Relaxed structures: HgZn4Se4Te

Biaxial strain was applied to HgZn4Se4Te in the (001) plane. Positive strain is tensile. Indices refer to the conventional cell of the ordered crystal (Imm2). The atoms and the rest of the lattice relaxed, so that the only stress is the imposed one.

HgZn4Se4Te (Imm2), relaxed in PBEsol+D3 (SIESTA):
{"group": "Imm2", "cell": {"a": 4.1, "b": 4.102, "c": 29.084}, "sites": [["Hg", "2a", 0, 0, 0.4036], ["Se", "2b", 0, 0.5, 0.1447], ["Se", "2b", 0, 0.5, 0.3471], ["Se", "2b", 0, 0.5, 0.5523], ["Se", "2b", 0, 0.5, 0.96], ["Te", "2b", 0, 0.5, 0.746], ["Zn", "2a", 0, 0, 0.0061], ["Zn", "2a", 0, 0, 0.1911], ["Zn", "2a", 0, 0, 0.5984], ["Zn", "2a", 0, 0, 0.8007]]}

HgZn4Se4Te (Imm2), -2.4% biaxial strain in the (001) plane, relaxed in PBE (VASP):
{"group": "Imm2", "cell": {"a": 4.088, "b": 4.089, "c": 30.57}, "sites": [["Hg", "2a", 0, 0, 0.597], ["Se", "2b", 0, 0.5, 0.154], ["Se", "2b", 0, 0.5, 0.3544], ["Se", "2b", 0, 0.5, 0.5401], ["Se", "2b", 0, 0.5, 0.9475], ["Te", "2b", 0, 0.5, 0.754], ["Zn", "2a", 0, 0, 0.2001], ["Zn", "2a", 0, 0, 0.4011], ["Zn", "2a", 0, 0, 0.8078], ["Zn", "2a", 0, 0, 0.9941]]}

HgZn4Se4Te (Imm2), -2.4% biaxial strain in the (001) plane, relaxed in PBEsol+D3 (SIESTA):
{"group": "Imm2", "cell": {"a": 4.002, "b": 4.004, "c": 30.043}, "sites": [["Hg", "2a", 0, 0, 0.4033], ["Se", "2b", 0, 0.5, 0.1452], ["Se", "2b", 0, 0.5, 0.3469], ["Se", "2b", 0, 0.5, 0.5522], ["Se", "2b", 0, 0.5, 0.9596], ["Te", "2b", 0, 0.5, 0.7462], ["Zn", "2a", 0, 0, 0.0058], ["Zn", "2a", 0, 0, 0.1917], ["Zn", "2a", 0, 0, 0.5986], ["Zn", "2a", 0, 0, 0.8006]]}

HgZn4Se4Te (Imm2), -1.2% biaxial strain in the (001) plane, relaxed in PBE (VASP):
{"group": "Imm2", "cell": {"a": 4.139, "b": 4.139, "c": 30.162}, "sites": [["Hg", "2a", 0, 0, 0.5969], ["Se", "2b", 0, 0.5, 0.1539], ["Se", "2b", 0, 0.5, 0.3545], ["Se", "2b", 0, 0.5, 0.54], ["Se", "2b", 0, 0.5, 0.9475], ["Te", "2b", 0, 0.5, 0.754], ["Zn", "2a", 0, 0, 0.2], ["Zn", "2a", 0, 0, 0.4011], ["Zn", "2a", 0, 0, 0.8079], ["Zn", "2a", 0, 0, 0.9941]]}

HgZn4Se4Te (Imm2), -1.2% biaxial strain in the (001) plane, relaxed in PBEsol+D3 (SIESTA):
{"group": "Imm2", "cell": {"a": 4.051, "b": 4.053, "c": 29.568}, "sites": [["Hg", "2a", 0, 0, 0.4034], ["Se", "2b", 0, 0.5, 0.1449], ["Se", "2b", 0, 0.5, 0.347], ["Se", "2b", 0, 0.5, 0.5522], ["Se", "2b", 0, 0.5, 0.9598], ["Te", "2b", 0, 0.5, 0.7461], ["Zn", "2a", 0, 0, 0.0059], ["Zn", "2a", 0, 0, 0.1914], ["Zn", "2a", 0, 0, 0.5985], ["Zn", "2a", 0, 0, 0.8007]]}

HgZn4Se4Te (Imm2), +1.2% biaxial strain in the (001) plane, relaxed in PBE (VASP):
{"group": "Imm2", "cell": {"a": 4.239, "b": 4.239, "c": 29.315}, "sites": [["Hg", "2b", 0, 0.5, 0.5967], ["Se", "2a", 0, 0, 0.1538], ["Se", "2a", 0, 0, 0.3548], ["Se", "2a", 0, 0, 0.5398], ["Se", "2a", 0, 0, 0.9476], ["Te", "2a", 0, 0, 0.754], ["Zn", "2b", 0, 0.5, 0.1999], ["Zn", "2b", 0, 0.5, 0.4013], ["Zn", "2b", 0, 0.5, 0.8081], ["Zn", "2b", 0, 0.5, 0.994]]}

HgZn4Se4Te (Imm2), +1.2% biaxial strain in the (001) plane, relaxed in PBEsol+D3 (SIESTA):
{"group": "Imm2", "cell": {"a": 4.15, "b": 4.151, "c": 28.583}, "sites": [["Hg", "2a", 0, 0, 0.4038], ["Se", "2b", 0, 0.5, 0.1444], ["Se", "2b", 0, 0.5, 0.3472], ["Se", "2b", 0, 0.5, 0.5523], ["Se", "2b", 0, 0.5, 0.9603], ["Te", "2b", 0, 0.5, 0.7458], ["Zn", "2a", 0, 0, 0.0062], ["Zn", "2a", 0, 0, 0.1908], ["Zn", "2a", 0, 0, 0.5982], ["Zn", "2a", 0, 0, 0.8008]]}

HgZn4Se4Te (Imm2), +2.4% biaxial strain in the (001) plane, relaxed in PBE (VASP):
{"group": "Imm2", "cell": {"a": 4.289, "b": 4.29, "c": 28.881}, "sites": [["Hg", "2a", 0, 0, 0.5966], ["Se", "2b", 0, 0.5, 0.1537], ["Se", "2b", 0, 0.5, 0.355], ["Se", "2b", 0, 0.5, 0.5397], ["Se", "2b", 0, 0.5, 0.9476], ["Te", "2b", 0, 0.5, 0.754], ["Zn", "2a", 0, 0, 0.1998], ["Zn", "2a", 0, 0, 0.4014], ["Zn", "2a", 0, 0, 0.8082], ["Zn", "2a", 0, 0, 0.994]]}

HgZn4Se4Te (Imm2), +2.4% biaxial strain in the (001) plane, relaxed in PBEsol+D3 (SIESTA):
{"group": "Imm2", "cell": {"a": 4.199, "b": 4.2, "c": 28.063}, "sites": [["Hg", "2b", 0, 0.5, 0.4041], ["Se", "2a", 0, 0, 0.1441], ["Se", "2a", 0, 0, 0.3474], ["Se", "2a", 0, 0, 0.5523], ["Se", "2a", 0, 0, 0.9606], ["Te", "2a", 0, 0, 0.7457], ["Zn", "2b", 0, 0.5, 0.0064], ["Zn", "2b", 0, 0.5, 0.1905], ["Zn", "2b", 0, 0.5, 0.5981], ["Zn", "2b", 0, 0.5, 0.8009]]}

HgZn4Se4Te (Imm2), +2.4% biaxial strain in the (001) plane, other dimensions held, relaxed in PBE (VASP):
{"group": "Imm2", "cell": {"a": 4.289, "b": 4.29, "c": 29.742}, "sites": [["Hg", "2b", 0, 0.5, 0.5968], ["Se", "2a", 0, 0, 0.1538], ["Se", "2a", 0, 0, 0.3547], ["Se", "2a", 0, 0, 0.5399], ["Se", "2a", 0, 0, 0.9476], ["Te", "2a", 0, 0, 0.754], ["Zn", "2b", 0, 0.5, 0.2], ["Zn", "2b", 0, 0.5, 0.4013], ["Zn", "2b", 0, 0.5, 0.8079], ["Zn", "2b", 0, 0.5, 0.9941]]}

HgZn4Se4Te (Imm2), +2.4% biaxial strain in the (001) plane, other dimensions held, relaxed in PBEsol+D3 (SIESTA):
{"group": "Imm2", "cell": {"a": 4.199, "b": 4.2, "c": 29.084}, "sites": [["Hg", "2b", 0, 0.5, 0.4038], ["Se", "2a", 0, 0, 0.1445], ["Se", "2a", 0, 0, 0.3474], ["Se", "2a", 0, 0, 0.5522], ["Se", "2a", 0, 0, 0.96], ["Te", "2a", 0, 0, 0.746], ["Zn", "2b", 0, 0.5, 0.0061], ["Zn", "2b", 0, 0.5, 0.1911], ["Zn", "2b", 0, 0.5, 0.5982], ["Zn", "2b", 0, 0.5, 0.8008]]}
